Relaxed structures: Ag6SiSO8

In Ag6SiSO8, one Ag atom in 12 (5-fold site) was replaced by Na, Se or Ta. All runs used one cell of 32 atoms, in which the atoms and the lattice relaxed.

Ag6SiSO8 (I41/amd), relaxed in HSE06:
{"group": "I4_1/amd", "origin": 2, "cell": {"a": 7.072, "c": 18.018}, "sites": [["Ag", "8e", 0, 0.25, 0.1204], ["Ag", "16f", 0.2066, 0, 0], ["O", "16h", 0, 0.06, 0.8225], ["O", "16h", 0, 0.0792, 0.4222], ["S", "4b", 0, 0.25, 0.375], ["Si", "4a", 0, 0.25, 0.875]]}

Na substituting for Ag (5-fold site) in Ag6SiSO8 (I41/amd), 1 in 12, relaxed in r2SCAN:
32
Lattice="0 -7.012 -0.0576 -6.9236 0 0 3.4618 -3.5818 -9.0013" pbc="T T T"
Si 0.01 -7.095 -8.996
Ag -0.074 -3.666 -8.806
O -3.475 -9.401 -8.256
O -3.424 -4.814 -8.166
O -1.358 -7.126 -8.079
O 1.345 -7.017 -8.064
Ag -1.386 -8.822 -6.801
Na 1.852 -8.822 -6.801
Ag -1.445 -5.316 -6.773
Ag 1.395 -5.316 -6.773
O 1.345 -3.614 -5.481
O -1.358 -3.506 -5.467
O -3.424 -5.818 -5.379
O -3.475 -8.242 -5.347
Ag -0.074 -6.966 -4.739
S -3.478 -7.019 -4.509
Si 0.01 -3.536 -4.549
Ag -3.482 -3.56 -4.255
O -4.719 -6.981 -3.695
O 0.041 -2.143 -3.665
O -2.295 -7.034 -3.613
O -0.059 -4.851 -3.561
Ag -5.182 -4.961 -2.252
Ag -5.212 -2.104 -2.302
Ag -1.72 -2.089 -2.291
Ag -1.751 -4.945 -2.242
O -5.757 -7.028 -0.988
O -3.521 -2.199 -0.983
O -1.257 -7.081 -0.906
O -3.421 -4.907 -0.879
Ag -0.021 -3.49 -0.289
S -0.017 -0.031 -0.035

Na substituting for Ag (5-fold site) in Ag6SiSO8 (I41/amd), 1 in 12, relaxed in PBEsol:
32
Lattice="0 -6.93 -0.0579 -6.8387 0 0 3.4193 -3.5402 -9.0058" pbc="T T T"
Si 0.007 -7.002 -9.007
Ag -0.081 -3.624 -8.738
O -3.427 -9.264 -8.266
O -3.365 -4.773 -8.161
O -1.367 -7.059 -8.079
O 1.357 -6.901 -8.081
Ag -1.356 -8.719 -6.805
Na 1.814 -8.719 -6.805
Ag -1.426 -5.254 -6.776
Ag 1.377 -5.254 -6.776
O 1.357 -3.607 -5.471
O -1.367 -3.449 -5.473
O -3.365 -5.735 -5.391
O -3.427 -8.173 -5.344
Ag -0.081 -6.883 -4.814
S -3.429 -6.94 -4.51
Si 0.007 -3.506 -4.545
Ag -3.438 -3.518 -4.186
O -4.682 -6.889 -3.698
O 0.053 -2.093 -3.669
O -2.243 -6.956 -3.601
O -0.087 -4.829 -3.554
Ag -5.12 -4.9 -2.255
Ag -5.158 -2.085 -2.308
Ag -1.701 -2.068 -2.291
Ag -1.739 -4.882 -2.238
O -5.662 -6.942 -1.003
O -3.506 -2.138 -0.993
O -1.262 -7.008 -0.907
O -3.366 -4.874 -0.877
Ag -0.019 -3.45 -0.36
S -0.01 -0.028 -0.037

Na substituting for Ag (5-fold site) in Ag6SiSO8 (I41/amd), 1 in 12, relaxed in r2SCAN+D3(BJ):
32
Lattice="0 -6.966 -0.0561 -6.875 0 0 3.4375 -3.5566 -8.9603" pbc="T T T"
Si 0.011 -7.048 -8.952
Ag -0.071 -3.636 -8.731
O -3.448 -9.336 -8.211
O -3.401 -4.792 -8.129
O -1.359 -7.077 -8.042
O 1.344 -6.976 -8.023
Ag -1.376 -8.763 -6.769
Na 1.834 -8.763 -6.769
Ag -1.438 -5.28 -6.741
Ag 1.392 -5.28 -6.741
O 1.344 -3.583 -5.46
O -3.401 -5.768 -5.353
O -1.359 -3.483 -5.44
O -3.448 -8.19 -5.328
Ag -0.071 -6.924 -4.751
S -3.454 -6.97 -4.488
Si 0.011 -3.511 -4.53
Ag -3.461 -3.53 -4.213
O -4.694 -6.936 -3.676
O 0.038 -2.118 -3.653
O -2.272 -6.985 -3.592
O -0.054 -4.828 -3.551
Ag -5.176 -2.085 -2.289
Ag -1.708 -2.072 -2.281
Ag -5.146 -4.93 -2.241
Ag -1.739 -4.918 -2.234
O -5.71 -6.984 -0.987
O -3.492 -2.174 -0.972
O -1.256 -7.033 -0.902
O -3.399 -4.885 -0.87
Ag -0.024 -3.473 -0.31
S -0.016 -0.033 -0.034

Na substituting for Ag (5-fold site) in Ag6SiSO8 (I41/amd), 1 in 12, relaxed in HSE06:
32
Lattice="0 -7.1614 -0.0386 -7.0517 0 0 3.5259 -3.6337 -8.9897" pbc="T T T"
Si 0.01 -7.219 -8.983
O -3.565 -9.599 -8.213
O -3.483 -4.848 -8.15
O -1.341 -7.252 -8.042
O 1.34 -7.142 -8.043
Ag -1.426 -8.992 -6.776
Na 1.862 -8.992 -6.776
Ag -1.471 -5.411 -6.757
Ag 1.414 -5.411 -6.757
O 1.34 -3.679 -5.471
O -1.341 -3.569 -5.471
O -3.483 -5.974 -5.363
O -3.565 -8.384 -5.34
S -3.544 -7.17 -4.501
Ag -0.06 -7.109 -4.493
Si 0.01 -3.603 -4.53
Ag -3.544 -3.638 -4.449
O -4.769 -7.123 -3.677
O -2.36 -7.201 -3.618
O 0.039 -2.226 -3.624
O -0.058 -4.908 -3.528
Ag -5.306 -2.153 -2.292
Ag -1.755 -2.125 -2.281
Ag -5.281 -5.063 -2.243
Ag -1.78 -5.034 -2.232
O -3.584 -2.28 -0.996
O -1.243 -7.226 -0.885
O -5.886 -7.149 -0.944
O -3.487 -4.962 -0.9
Ag -0.018 -3.549 -0.075
Ag -3.586 -0.079 -0.03
S -0.018 -0.018 -0.023

Na substituting for Ag (5-fold site) in Ag6SiSO8 (I41/amd), 1 in 12, relaxed in HISS:
32
Lattice="0 -7.1647 -0.0294 -7.065 0 0 3.5325 -3.6242 -8.9248" pbc="T T T"
Ag -3.547 -7.177 -8.885
Si 0.012 -7.212 -8.917
O -3.57 -9.599 -8.136
O -3.494 -4.826 -8.089
O -1.325 -7.232 -7.973
O 1.338 -7.147 -7.986
Ag -1.46 -8.987 -6.719
Na 1.849 -8.987 -6.719
Ag -1.48 -5.405 -6.705
Ag 1.444 -5.405 -6.705
O 1.338 -3.663 -5.423
O -1.325 -3.578 -5.437
O -3.57 -8.376 -5.302
O -3.494 -5.984 -5.32
S -3.551 -7.172 -4.466
Ag -3.547 -3.633 -4.524
Si 0.012 -3.598 -4.492
Ag -0.053 -7.118 -4.345
O -2.377 -7.202 -3.591
O -4.766 -7.132 -3.648
O 0.023 -2.236 -3.582
O -0.046 -4.896 -3.496
Ag -5.317 -2.124 -2.268
Ag -1.763 -2.112 -2.26
Ag -5.296 -5.074 -2.225
Ag -1.784 -5.061 -2.216
O -3.578 -2.29 -0.988
O -1.234 -7.219 -0.866
O -5.909 -7.149 -0.923
O -3.51 -4.95 -0.902
Ag -3.585 -0.067 -0.14
S -0.018 -0.013 -0.018

Se substituting for Ag (5-fold site) in Ag6SiSO8 (I41/amd), 1 in 12, spin-polarized, relaxed in r2SCAN:
32
Lattice="0 -6.8658 0.0353 -7.0053 0 0 3.5026 -3.3872 -9.0733" pbc="T T T"
Ag 0.095 -3.335 -8.734
O -3.375 -9.018 -8.198
O -1.414 -6.798 -8.179
O -3.542 -4.579 -8.228
O 1.263 -6.925 -8.115
Ag -1.489 -8.548 -6.774
Se 1.091 -8.548 -6.774
Ag -1.456 -5.115 -6.792
Ag 1.478 -5.115 -6.792
O 1.263 -3.305 -5.468
O -3.375 -8.078 -5.351
O -3.542 -5.651 -5.356
O -1.414 -3.432 -5.404
Ag 0.095 -6.895 -4.85
S -3.435 -6.865 -4.499
Si -0.057 -3.43 -4.478
Ag -3.543 -3.404 -4.245
O -2.197 -6.786 -3.68
O -4.621 -6.94 -3.611
O 0.048 -4.837 -3.649
O -0.051 -2.128 -3.491
Ag -5.272 -4.87 -2.296
Ag -1.732 -4.835 -2.276
Ag -5.235 -2.008 -2.234
Ag -1.769 -1.973 -2.214
O -3.554 -4.714 -1.02
O -1.118 -6.769 -0.864
O -3.455 -2.006 -0.861
O -5.7 -6.922 -0.795
Ag -0.041 -3.439 -0.266
S -6.937 -6.843 0.024
Si -3.56 -3.413 -0.032

Se substituting for Ag (5-fold site) in Ag6SiSO8 (I41/amd), 1 in 12, spin-polarized, relaxed in PBEsol:
32
Lattice="0 -6.8045 0.0614 -6.9007 0 0 3.4503 -3.3222 -9.0451" pbc="T T T"
Ag 0.084 -3.269 -8.642
O -3.498 -4.513 -8.194
O -3.343 -8.876 -8.139
O 1.277 -6.824 -8.075
O -1.425 -6.682 -8.15
Ag -1.428 -5.043 -6.761
Ag 1.433 -5.043 -6.761
Ag -1.46 -8.446 -6.73
Se 1.091 -8.446 -6.73
O -1.425 -3.404 -5.372
O 1.277 -3.263 -5.447
O -3.343 -8.016 -5.321
O -3.498 -5.574 -5.327
Ag 0.084 -6.818 -4.879
S -3.394 -6.794 -4.467
Si -0.052 -3.393 -4.455
Ag -3.474 -3.364 -4.15
O -4.586 -6.867 -3.57
O -2.149 -6.722 -3.642
O 0.061 -4.81 -3.618
O -0.042 -2.07 -3.474
Ag -5.183 -4.804 -2.274
Ag -1.695 -4.781 -2.257
Ag -5.145 -1.983 -2.219
Ag -1.733 -1.96 -2.202
O -3.492 -4.694 -1.002
O -3.39 -1.954 -0.859
O -5.6 -6.847 -0.773
O -1.136 -6.702 -0.845
Ag -0.024 -3.401 -0.327
Si -3.502 -3.372 -0.022
S -6.845 -6.775 0.052

Se substituting for Ag (5-fold site) in Ag6SiSO8 (I41/amd), 1 in 12, spin-polarized, relaxed in r2SCAN+D3(BJ):
32
Lattice="0 -6.826 0.0348 -6.9495 0 0 3.4747 -3.368 -9.0441" pbc="T T T"
Ag 0.094 -3.317 -8.691
O -3.356 -8.959 -8.167
O -1.411 -6.76 -8.155
O -3.514 -4.557 -8.198
O 1.268 -6.886 -8.095
Ag -1.477 -8.499 -6.753
Se 1.097 -8.499 -6.753
Ag -1.448 -5.086 -6.77
Ag 1.468 -5.086 -6.77
O -1.411 -3.411 -5.385
O 1.268 -3.285 -5.445
O -3.356 -8.038 -5.338
O -3.514 -5.615 -5.343
Ag 0.094 -6.854 -4.849
S -3.41 -6.828 -4.488
Si -0.054 -3.409 -4.465
Ag -3.517 -3.387 -4.207
O -2.172 -6.753 -3.671
O -4.592 -6.899 -3.597
O 0.046 -4.817 -3.641
O -0.048 -2.107 -3.483
Ag -5.233 -4.848 -2.285
Ag -1.719 -4.806 -2.273
Ag -5.194 -1.997 -2.223
Ag -1.759 -1.956 -2.211
O -3.522 -4.697 -1.013
O -1.118 -6.73 -0.864
O -3.429 -1.987 -0.855
O -5.647 -6.877 -0.79
Ag -0.042 -3.417 -0.289
S -6.885 -6.802 0.027
Si -3.529 -3.394 -0.031

Se substituting for Ag (5-fold site) in Ag6SiSO8 (I41/amd), 1 in 12, spin-polarized, relaxed in HSE06:
32
Lattice="0 -6.9508 0.0404 -7.1646 0 0 3.5823 -3.4221 -9.0368" pbc="T T T"
S -3.508 -10.353 -8.995
Ag 0.126 -3.337 -8.794
O -3.624 -4.62 -8.198
O -3.451 -9.162 -8.126
O -1.411 -6.89 -8.125
O 1.234 -7.028 -8.046
Ag -1.493 -5.173 -6.762
Ag 1.539 -5.173 -6.762
Ag -1.512 -8.649 -6.742
Se 1.062 -8.649 -6.742
O 1.234 -3.318 -5.479
O -3.451 -8.135 -5.359
O -1.411 -3.456 -5.4
O -3.624 -5.726 -5.327
Ag 0.126 -7.009 -4.731
S -3.508 -6.944 -4.489
Si -0.063 -3.471 -4.458
Ag -3.645 -3.419 -4.421
O -2.274 -6.872 -3.685
O -4.685 -7.034 -3.604
O 0.058 -4.881 -3.642
O -0.058 -2.202 -3.433
Ag -5.387 -4.926 -2.306
Ag -1.768 -4.918 -2.276
Ag -5.351 -2.006 -2.212
Ag -1.805 -1.998 -2.183
O -3.64 -4.722 -1.055
O -5.856 -7.003 -0.763
O -1.103 -6.841 -0.843
O -3.524 -2.043 -0.846
Ag -0.062 -3.506 -0.067
Si -3.645 -3.454 -0.03

Se substituting for Ag (5-fold site) in Ag6SiSO8 (I41/amd), 1 in 12, spin-polarized, relaxed in HISS:
32
Lattice="0 -6.9498 0.0332 -7.1692 0 0 3.5846 -3.4308 -8.9764" pbc="T T T"
S -3.504 -10.363 -8.936
Ag 3.505 -6.943 -8.933
Ag 0.129 -10.285 -8.779
O -3.443 -9.188 -8.065
O -1.402 -6.908 -8.067
O -3.624 -4.627 -8.144
O 1.217 -7.03 -7.984
Ag -1.508 -8.654 -6.703
Se 1.065 -8.654 -6.703
Ag -1.527 -5.179 -6.72
Ag 1.555 -5.179 -6.72
O 1.217 -3.329 -5.456
O -1.402 -3.451 -5.372
O -3.443 -8.121 -5.341
O -3.624 -5.732 -5.295
Ag 0.129 -7.024 -4.628
S -3.504 -6.945 -4.47
Ag -3.664 -3.415 -4.507
Si -0.066 -3.476 -4.431
O -2.278 -6.875 -3.674
O -4.67 -7.04 -3.591
O 0.049 -4.874 -3.618
O -0.051 -2.219 -3.409
Ag -5.39 -4.96 -2.292
Ag -1.773 -4.935 -2.264
Ag -5.357 -1.993 -2.2
Ag -1.806 -1.968 -2.171
O -3.635 -4.708 -1.055
O -5.862 -7.003 -0.756
O -1.086 -6.837 -0.839
O -3.536 -2.053 -0.846
Si -3.651 -3.451 -0.032

Ta substituting for Ag (5-fold site) in Ag6SiSO8 (I41/amd), 1 in 12, relaxed in r2SCAN:
32
Lattice="0 -6.6175 -0.0494 -7.0434 0 0 3.5217 -3.3701 -9.4643" pbc="T T T"
S -3.567 -3.467 -9.233
Ag 0.097 -3.445 -8.918
O -1.451 -7.004 -8.828
O 1.222 -7.265 -8.692
O -3.609 -4.781 -8.561
O -3.732 -9.024 -8.166
Ag -1.342 -8.318 -7.141
Ta 1.615 -8.318 -7.141
Ag -1.383 -5.009 -7.117
Ag 1.366 -5.009 -7.117
O -3.732 -7.612 -6.117
O -3.609 -5.237 -5.673
O 1.222 -2.753 -5.542
O -1.451 -3.014 -5.406
Ag 0.097 -6.573 -5.315
S -3.567 -6.551 -5.001
Si -0.084 -3.066 -4.536
O -2.276 -6.789 -4.356
Ag -3.412 -3.248 -4.212
O -4.665 -6.713 -4.039
O 0.082 -4.554 -3.867
O 0.011 -1.846 -3.449
Ag -1.635 -4.801 -2.483
Ag -5.282 -4.741 -2.534
Ag -5.156 -1.847 -2.286
Ag -1.76 -1.907 -2.235
O -3.511 -4.802 -1.32
O -3.439 -2.094 -0.902
O -1.143 -6.553 -0.779
Ag 0.11 -3.4 -0.558
O -5.798 -6.476 -0.463
Si -3.606 -3.582 -0.233

Ta substituting for Ag (5-fold site) in Ag6SiSO8 (I41/amd), 1 in 12, relaxed in PBEsol:
32
Lattice="0 -6.6233 -0.0464 -6.936 0 0 3.468 -3.3691 -9.4131" pbc="T T T"
S -3.514 -3.475 -9.196
O -1.464 -6.991 -8.758
Ag 0.088 -3.419 -8.849
O 1.23 -7.234 -8.636
O -3.553 -4.793 -8.509
O -3.667 -9.031 -8.116
Ag -1.308 -8.322 -7.1
Ta 1.593 -8.322 -7.1
Ag -1.351 -5.011 -7.077
Ag 1.353 -5.011 -7.077
O -3.667 -7.614 -6.084
O -3.553 -5.228 -5.646
O 1.23 -2.787 -5.519
O -1.464 -3.03 -5.396
Ag 0.088 -6.602 -5.305
S -3.514 -6.546 -4.958
Si -0.09 -3.091 -4.519
O -2.223 -6.781 -4.295
Ag -3.358 -3.279 -4.156
O -4.628 -6.708 -4.001
O 0.074 -4.593 -3.846
O 0.014 -1.845 -3.443
Ag -5.203 -4.727 -2.511
Ag -1.594 -4.77 -2.437
Ag -5.062 -1.882 -2.304
Ag -1.735 -1.926 -2.231
O -3.454 -4.807 -1.298
O -3.394 -2.059 -0.895
O -1.16 -6.568 -0.787
Ag 0.11 -3.373 -0.585
O -5.691 -6.495 -0.493
Si -3.558 -3.561 -0.222

Ta substituting for Ag (5-fold site) in Ag6SiSO8 (I41/amd), 1 in 12, relaxed in r2SCAN+D3(BJ):
32
Lattice="0 -6.5229 -0.0442 -7.0053 0 0 3.5026 -3.3146 -9.4521" pbc="T T T"
S -3.543 -3.426 -9.223
Ag 0.101 -3.387 -8.907
O -1.447 -6.895 -8.817
O 1.233 -7.142 -8.688
O -3.591 -4.737 -8.55
O -3.697 -8.889 -8.153
Ag -1.332 -8.193 -7.128
Ta 1.605 -8.193 -7.128
Ag -1.381 -4.932 -7.106
Ag 1.359 -4.932 -7.106
O -3.697 -7.498 -6.102
O -3.591 -5.127 -5.661
O 1.233 -2.722 -5.523
O -1.447 -2.969 -5.395
Ag 0.101 -6.477 -5.304
S -3.543 -6.438 -4.988
Si -0.08 -3.024 -4.529
O -2.255 -6.666 -4.335
Ag -3.415 -3.171 -4.198
O -4.641 -6.608 -4.03
O 0.078 -4.509 -3.858
O 0.012 -1.802 -3.446
Ag -5.261 -4.686 -2.519
Ag -1.641 -4.744 -2.493
Ag -5.143 -1.806 -2.266
Ag -1.758 -1.863 -2.24
O -3.491 -4.747 -1.313
O -3.425 -2.041 -0.901
O -1.138 -6.464 -0.773
Ag 0.088 -3.378 -0.562
O -5.758 -6.406 -0.468
Si -3.583 -3.526 -0.23

Ta substituting for Ag (5-fold site) in Ag6SiSO8 (I41/amd), 1 in 12, relaxed in HSE06:
32
Lattice="0 -6.8068 -0.0799 -7.1763 0 0 3.5882 -3.5106 -9.4016" pbc="T T T"
S -3.667 -3.556 -9.178
Ag 0.108 -3.552 -8.864
O -1.431 -7.269 -8.826
O 1.227 -7.548 -8.678
O -3.682 -4.872 -8.524
O -3.888 -9.323 -8.139
Ag -1.34 -8.589 -7.121
Ta 1.614 -8.589 -7.121
Ag -1.374 -5.186 -7.081
Ag 1.358 -5.186 -7.081
O -3.888 -7.855 -6.103
O -3.682 -5.499 -5.638
O 1.227 -2.823 -5.485
Ag 0.108 -6.819 -5.298
O -1.431 -3.102 -5.337
S -3.667 -6.815 -4.984
Si -0.068 -3.169 -4.47
O -2.379 -7.097 -4.374
Ag -3.434 -3.417 -4.342
O -4.747 -6.951 -4.011
O 0.108 -4.659 -3.815
O 0.025 -1.999 -3.334
Ag -5.352 -4.864 -2.574
Ag -1.656 -4.964 -2.52
Ag -1.763 -1.996 -2.187
Ag -5.244 -1.897 -2.24
O -3.563 -4.861 -1.426
O -3.48 -2.201 -0.946
O -1.159 -6.716 -0.83
O -5.967 -6.57 -0.466
Ag -7.022 -3.443 -0.419
Si -3.656 -3.691 -0.29
